Relaxed structures: Sc3NiZn2

In Sc3NiZn2, one Ni atom in 4 was replaced by Fe, Pd or Pt. All runs used one cell of 24 atoms, in which the atoms and the lattice relaxed.

Sc3NiZn2 (C2/m), relaxed in r2SCAN:
{"group": "C2/m", "cell": {"a": 4.654, "b": 13.8, "c": 3.26, "beta": 90.01}, "sites": [["Ni", "2d", 0, 0.5, 0.5], ["Sc", "2a", 0, 0, 0], ["Sc", "4g", 0, 0.3443, 0], ["Zn", "4h", 0, 0.1739, 0.5]]}

Sc3NiZn2 (started in C2/m), relaxed in PBEsol:
{"group": "Cmmm", "cell": {"a": 4.615, "b": 13.705, "c": 3.226}, "sites": [["Ni", "2c", 0, 0.5, 0.5], ["Sc", "2a", 0, 0, 0], ["Sc", "4i", 0, 0.3448, 0], ["Zn", "4j", 0, 0.1749, 0.5]]}

Sc3NiZn2 (C2/m), relaxed in r2SCAN+rVV10:
{"group": "C2/m", "cell": {"a": 4.637, "b": 13.754, "c": 3.248, "beta": 90.01}, "sites": [["Ni", "2d", 0, 0.5, 0.5], ["Sc", "2a", 0, 0, 0], ["Sc", "4g", 0, 0.3441, 0], ["Zn", "4h", 0, 0.1739, 0.5]]}

Sc3NiZn2 (C2/m), relaxed in HSE06:
{"group": "C2/m", "cell": {"a": 4.695, "b": 13.869, "c": 3.275, "beta": 90.05}, "sites": [["Ni", "2d", 0, 0.5, 0.5], ["Sc", "2a", 0, 0, 0], ["Sc", "4g", 0, 0.3459, 0], ["Zn", "4h", 0, 0.1747, 0.5]]}

Sc3NiZn2 (C2/m), relaxed in HISS:
{"group": "C2/m", "cell": {"a": 4.687, "b": 13.834, "c": 3.273, "beta": 90.08}, "sites": [["Ni", "2d", 0, 0.5, 0.5], ["Sc", "2a", 0, 0, 0], ["Sc", "4g", 0, 0.3457, 0], ["Zn", "4h", 0, 0.1745, 0.5]]}

Fe substituting for Ni in Sc3NiZn2 (C2/m), 1 in 4, relaxed in r2SCAN:
{"group": "C2/m", "cell": {"a": 8.018, "b": 13.766, "c": 8.014, "beta": 109.23}, "sites": [["Fe", "2a", 0, 0, 0], ["Ni", "2d", 0, 0.5, 0.5], ["Ni", "4i", 0.2438, 0, 0.7551], ["Sc", "4i", 0.1229, 0, 0.3706], ["Sc", "4i", 0.1303, 0.5, 0.8772], ["Sc", "8j", 0.1235, 0.1557, 0.8762], ["Sc", "8j", 0.1254, 0.3454, 0.3747], ["Zn", "4g", 0, 0.3273, 0], ["Zn", "4h", 0, 0.1732, 0.5], ["Zn", "8j", 0.2482, 0.1725, 0.2487]]}

Fe substituting for Ni in Sc3NiZn2 (C2/m), 1 in 4, relaxed in PBEsol:
{"group": "C2/m", "cell": {"a": 7.932, "b": 13.675, "c": 7.925, "beta": 108.96}, "sites": [["Fe", "2a", 0, 0, 0], ["Ni", "2d", 0, 0.5, 0.5], ["Ni", "4i", 0.2463, 0, 0.7522], ["Sc", "4i", 0.1235, 0, 0.3706], ["Sc", "4i", 0.1302, 0.5, 0.8768], ["Sc", "8j", 0.1232, 0.1542, 0.8766], ["Sc", "8j", 0.1253, 0.3458, 0.3745], ["Zn", "4g", 0, 0.3258, 0], ["Zn", "4h", 0, 0.1745, 0.5], ["Zn", "8j", 0.2493, 0.1745, 0.2495]]}

Fe substituting for Ni in Sc3NiZn2 (C2/m), 1 in 4, relaxed in r2SCAN+rVV10:
{"group": "C2/m", "cell": {"a": 7.988, "b": 13.718, "c": 7.984, "beta": 109.22}, "sites": [["Fe", "2a", 0, 0, 0], ["Ni", "2d", 0, 0.5, 0.5], ["Ni", "4i", 0.2441, 0, 0.7544], ["Sc", "4i", 0.1233, 0, 0.371], ["Sc", "4i", 0.1299, 0.5, 0.8769], ["Sc", "8j", 0.1236, 0.1558, 0.8761], ["Sc", "8j", 0.1253, 0.3451, 0.3747], ["Zn", "4g", 0, 0.3272, 0], ["Zn", "4h", 0, 0.173, 0.5], ["Zn", "8j", 0.2481, 0.1725, 0.2485]]}

Fe substituting for Ni in Sc3NiZn2 (C2/m), 1 in 4, relaxed in HSE06:
{"group": "C2/m", "cell": {"a": 8.09, "b": 13.804, "c": 8.089, "beta": 109.48}, "sites": [["Fe", "2a", 0, 0, 0], ["Ni", "2d", 0, 0.5, 0.5], ["Ni", "4i", 0.2374, 0, 0.7655], ["Sc", "4i", 0.118, 0, 0.3674], ["Sc", "4i", 0.1351, 0.5, 0.879], ["Sc", "8j", 0.123, 0.1567, 0.8765], ["Sc", "8j", 0.1262, 0.3489, 0.3744], ["Zn", "4g", 0, 0.3294, 0], ["Zn", "4h", 0, 0.175, 0.5], ["Zn", "8j", 0.2477, 0.1724, 0.2499]]}

Fe substituting for Ni in Sc3NiZn2 (C2/m), 1 in 4, relaxed in HISS:
{"group": "C2/m", "cell": {"a": 8.084, "b": 13.785, "c": 8.078, "beta": 109.53}, "sites": [["Fe", "2a", 0, 0, 0], ["Ni", "2d", 0, 0.5, 0.5], ["Ni", "4i", 0.2349, 0, 0.7657], ["Sc", "4i", 0.1186, 0, 0.3685], ["Sc", "4i", 0.134, 0.5, 0.8796], ["Sc", "8j", 0.1238, 0.1577, 0.8756], ["Sc", "8j", 0.1258, 0.3478, 0.3746], ["Zn", "4g", 0, 0.3295, 0], ["Zn", "4h", 0, 0.1736, 0.5], ["Zn", "8j", 0.2461, 0.1707, 0.2481]]}

Pd substituting for Ni in Sc3NiZn2 (C2/m), 1 in 4, relaxed in r2SCAN:
{"group": "C2/m", "cell": {"a": 8.055, "b": 13.847, "c": 8.053, "beta": 109.33}, "sites": [["Ni", "2d", 0, 0.5, 0.5], ["Ni", "4i", 0.247, 0.5, 0.2558], ["Pd", "2a", 0, 0, 0], ["Sc", "4i", 0.1169, 0.5, 0.872], ["Sc", "4i", 0.1287, 0, 0.3821], ["Sc", "8j", 0.1241, 0.3422, 0.3757], ["Sc", "8j", 0.1284, 0.1583, 0.8718], ["Zn", "4g", 0, 0.3252, 0], ["Zn", "4h", 0, 0.1721, 0.5], ["Zn", "8j", 0.2479, 0.172, 0.2487]]}

Pd substituting for Ni in Sc3NiZn2 (C2/m), 1 in 4, relaxed in PBEsol:
{"group": "C2/m", "cell": {"a": 7.979, "b": 13.745, "c": 7.976, "beta": 109.25}, "sites": [["Ni", "2d", 0, 0.5, 0.5], ["Ni", "4i", 0.2493, 0.5, 0.252], ["Pd", "2a", 0, 0, 0], ["Sc", "4i", 0.1179, 0.5, 0.8724], ["Sc", "4i", 0.1276, 0, 0.3822], ["Sc", "8j", 0.1244, 0.3432, 0.3754], ["Sc", "8j", 0.1282, 0.1586, 0.872], ["Zn", "4g", 0, 0.3251, 0], ["Zn", "4h", 0, 0.1738, 0.5], ["Zn", "8j", 0.248, 0.1726, 0.2495]]}

Pd substituting for Ni in Sc3NiZn2 (C2/m), 1 in 4, relaxed in r2SCAN+rVV10:
{"group": "C2/m", "cell": {"a": 8.025, "b": 13.8, "c": 8.024, "beta": 109.32}, "sites": [["Ni", "2d", 0, 0.5, 0.5], ["Ni", "4i", 0.248, 0.5, 0.2545], ["Pd", "2a", 0, 0, 0], ["Sc", "4i", 0.1172, 0.5, 0.8721], ["Sc", "4i", 0.1284, 0, 0.382], ["Sc", "8j", 0.1242, 0.3422, 0.3756], ["Sc", "8j", 0.1283, 0.1586, 0.8719], ["Zn", "4g", 0, 0.3254, 0], ["Zn", "4h", 0, 0.1723, 0.5], ["Zn", "8j", 0.2479, 0.1719, 0.2489]]}

Pd substituting for Ni in Sc3NiZn2 (C2/m), 1 in 4, relaxed in HSE06:
{"group": "C2/m", "cell": {"a": 8.096, "b": 13.928, "c": 8.104, "beta": 108.95}, "sites": [["Ni", "2d", 0, 0.5, 0.5], ["Ni", "4i", 0.2431, 0.5, 0.268], ["Pd", "2a", 0, 0, 0], ["Sc", "4i", 0.1137, 0.5, 0.8695], ["Sc", "4i", 0.1314, 0, 0.3818], ["Sc", "8j", 0.1231, 0.3422, 0.3761], ["Sc", "8j", 0.1299, 0.1553, 0.8717], ["Zn", "4g", 0, 0.3224, 0], ["Zn", "4h", 0, 0.1704, 0.5], ["Zn", "8j", 0.2462, 0.1729, 0.2461]]}

Pd substituting for Ni in Sc3NiZn2 (C2/m), 1 in 4, relaxed in HISS:
{"group": "C2/m", "cell": {"a": 8.078, "b": 13.898, "c": 8.103, "beta": 108.93}, "sites": [["Ni", "2d", 0, 0.5, 0.5], ["Ni", "4i", 0.2459, 0.5, 0.2759], ["Pd", "2a", 0, 0, 0], ["Sc", "4i", 0.1108, 0.5, 0.8676], ["Sc", "4i", 0.1322, 0, 0.3809], ["Sc", "8j", 0.1228, 0.3413, 0.3765], ["Sc", "8j", 0.131, 0.1548, 0.8716], ["Zn", "4g", 0, 0.3212, 0], ["Zn", "4h", 0, 0.1683, 0.5], ["Zn", "8j", 0.2451, 0.1725, 0.2445]]}

Pt substituting for Ni in Sc3NiZn2 (C2/m), 1 in 4, relaxed in r2SCAN:
{"group": "C2/m", "cell": {"a": 8.044, "b": 13.853, "c": 8.041, "beta": 109.2}, "sites": [["Ni", "2d", 0, 0.5, 0.5], ["Ni", "4i", 0.2476, 0, 0.7515], ["Pt", "2a", 0, 0, 0], ["Sc", "4i", 0.1215, 0.5, 0.8736], ["Sc", "4i", 0.1258, 0, 0.3792], ["Sc", "8j", 0.1247, 0.3439, 0.375], ["Sc", "8j", 0.1269, 0.1593, 0.8734], ["Zn", "4g", 0, 0.3272, 0], ["Zn", "4h", 0, 0.1734, 0.5], ["Zn", "8j", 0.25, 0.3268, 0.7481]]}

Pt substituting for Ni in Sc3NiZn2 (C2/m), 1 in 4, relaxed in PBEsol:
{"group": "C2/m", "cell": {"a": 7.97, "b": 13.749, "c": 7.968, "beta": 109.15}, "sites": [["Ni", "2d", 0, 0.5, 0.5], ["Ni", "4i", 0.2472, 0, 0.7513], ["Pt", "2a", 0, 0, 0], ["Sc", "4i", 0.121, 0.5, 0.8735], ["Sc", "4i", 0.126, 0, 0.3797], ["Sc", "8j", 0.1245, 0.3443, 0.375], ["Sc", "8j", 0.1273, 0.159, 0.8732], ["Zn", "4g", 0, 0.3262, 0], ["Zn", "4h", 0, 0.174, 0.5], ["Zn", "8j", 0.2493, 0.1736, 0.2514]]}

Pt substituting for Ni in Sc3NiZn2 (C2/m), 1 in 4, relaxed in r2SCAN+rVV10:
{"group": "C2/m", "cell": {"a": 8.014, "b": 13.804, "c": 8.012, "beta": 109.22}, "sites": [["Ni", "2d", 0, 0.5, 0.5], ["Ni", "4i", 0.2475, 0, 0.7518], ["Pt", "2a", 0, 0, 0], ["Sc", "4i", 0.1213, 0.5, 0.8735], ["Sc", "4i", 0.1258, 0, 0.3794], ["Sc", "8j", 0.1247, 0.3437, 0.375], ["Sc", "8j", 0.1269, 0.1596, 0.8734], ["Zn", "4g", 0, 0.3273, 0], ["Zn", "4h", 0, 0.1733, 0.5], ["Zn", "8j", 0.2498, 0.173, 0.2518]]}

Pt substituting for Ni in Sc3NiZn2 (C2/m), 1 in 4, relaxed in HSE06:
{"group": "C2/m", "cell": {"a": 8.086, "b": 13.926, "c": 8.079, "beta": 108.8}, "sites": [["Ni", "2d", 0, 0.5, 0.5], ["Ni", "4i", 0.2413, 0, 0.7615], ["Pt", "2a", 0, 0, 0], ["Sc", "4i", 0.1216, 0, 0.3763], ["Sc", "4i", 0.1258, 0.5, 0.8757], ["Sc", "8j", 0.1254, 0.3474, 0.3744], ["Sc", "8j", 0.1261, 0.1593, 0.874], ["Zn", "4g", 0, 0.3283, 0], ["Zn", "4h", 0, 0.176, 0.5], ["Zn", "8j", 0.2494, 0.326, 0.746]]}

Pt substituting for Ni in Sc3NiZn2 (C2/m), 1 in 4, relaxed in HISS:
{"group": "C2/m", "cell": {"a": 8.07, "b": 13.915, "c": 8.058, "beta": 108.68}, "sites": [["Ni", "2d", 0, 0.5, 0.5], ["Ni", "4i", 0.2388, 0, 0.7638], ["Pt", "2a", 0, 0, 0], ["Sc", "4i", 0.1216, 0, 0.376], ["Sc", "4i", 0.1263, 0.5, 0.8761], ["Sc", "8j", 0.1254, 0.3471, 0.3743], ["Sc", "8j", 0.126, 0.1597, 0.8742], ["Zn", "4g", 0, 0.3287, 0], ["Zn", "4h", 0, 0.1758, 0.5], ["Zn", "8j", 0.2493, 0.3262, 0.7458]]}
